Relaxed structures: AcMoGeO6

One point defect at a time was put into AcMoGeO6: Ge interstitial; Mo interstitial; H interstitial. The perfect cell has 27 atoms. Its lattice was held, and the atoms relaxed.

AcMoGeO6 (P312), spin-polarized, relaxed in PBEsol (VASP):
{"group": "P312", "cell": {"a": 5.17, "c": 5.265}, "sites": [["Ac", "1a", 0, 0, 0], ["Ge", "1d", "1/3", "2/3", 0.5], ["Mo", "1f", "2/3", "1/3", 0.5], ["O", "6l", 0.0064, 0.3892, 0.2942]]}

A neutral Ge interstitial in AcMoGeO6 (P312), 27-atom cell, spin-polarized, relaxed in PBEsol (VASP) (doubtful):
28
Lattice="5.1703 0 5.2649 -2.5852 4.4776 5.2649 -2.5852 -4.4776 5.2649" pbc="T T T"
O 3.371 -0.044 3.565
O -1.232 2.33 3.674
O -1.688 -2.978 4.139
Ac -0.116 0.2 5.111
Ge -2.55 -1.742 5.21
Ac -2.55 3.866 5.21
O 1.953 0.04 6.441
O 1.387 -2.654 6.593
O 1.613 2.787 6.647
O -1.109 1.741 6.794
O -1.058 -1.549 6.884
O -3.44 -0.172 7.281
Ge 2.405 -1.334 7.509
Mo 2.73 1.548 7.565
Mo 0.035 -3.104 7.842
Ge 0.035 2.893 7.842
Mo -2.661 1.548 8.119
Ge -2.335 -1.334 8.175
O 3.509 -0.172 8.403
O 1.127 -1.549 8.8
O 1.178 1.741 8.889
O -1.544 2.787 9.037
O -1.318 -2.654 9.091
O -1.884 0.04 9.243
Ac 0.185 0.2 10.573
O 1.758 -2.978 11.545
O 1.301 2.33 12.01
O -3.302 -0.044 12.119

A neutral Mo interstitial in AcMoGeO6 (P312), 27-atom cell, spin-polarized, relaxed in PBEsol (VASP):
{"group": "R32", "cell": {"a": 8.955, "c": 15.795}, "sites": [["Ac", "9e", 0, 0.6379, 0.5], ["Ge", "3a", 0, 0, 0], ["Ge", "6c", 0, 0, 0.3246], ["Mo", "3b", 0, 0, 0.5], ["Mo", "9d", 0, 0.3342, 0], ["O", "18f", 0.0523, 0.1918, 0.7416], ["O", "18f", 0.0796, 0.2055, 0.0682], ["O", "18f", 0.0831, 0.1903, 0.4057]]}

A neutral H interstitial in AcMoGeO6 (P312), 27-atom cell, spin-polarized, relaxed in PBEsol (VASP):
28
Lattice="5.1703 0 5.2649 -2.5852 4.4776 5.2649 -2.5852 -4.4776 5.2649" pbc="T T T"
O -1.486 -2.664 3.567
O 3.26 -0.068 3.863
O -1.501 2.825 3.891
Ac -2.344 -4.143 5.322
Ac 0.126 -0.097 5.35
O -1.042 -1.88 6.806
O -3.221 -0.132 6.814
O 1.644 -2.748 6.852
O -0.868 1.687 6.871
O 1.878 -0.046 7.033
O 1.606 2.637 7.067
Mo -2.507 1.402 7.764
Ge 2.57 -1.472 7.924
Mo 0.077 -3.076 7.991
Ge -2.542 -1.542 7.96
Ge 0.042 2.907 8.119
Mo 2.649 1.492 8.208
O -1.925 -0.036 8.943
O -1.603 2.861 8.933
O -1.48 -2.679 9.115
O 1.17 -1.856 9.136
O 3.248 -0.091 9.092
O 0.924 1.694 9.32
Ac -0.122 -0.271 10.606
H 1.22 2.438 10.955
O 1.573 2.832 11.82
O -2.984 -0.118 12.143
O 1.641 -2.841 12.291
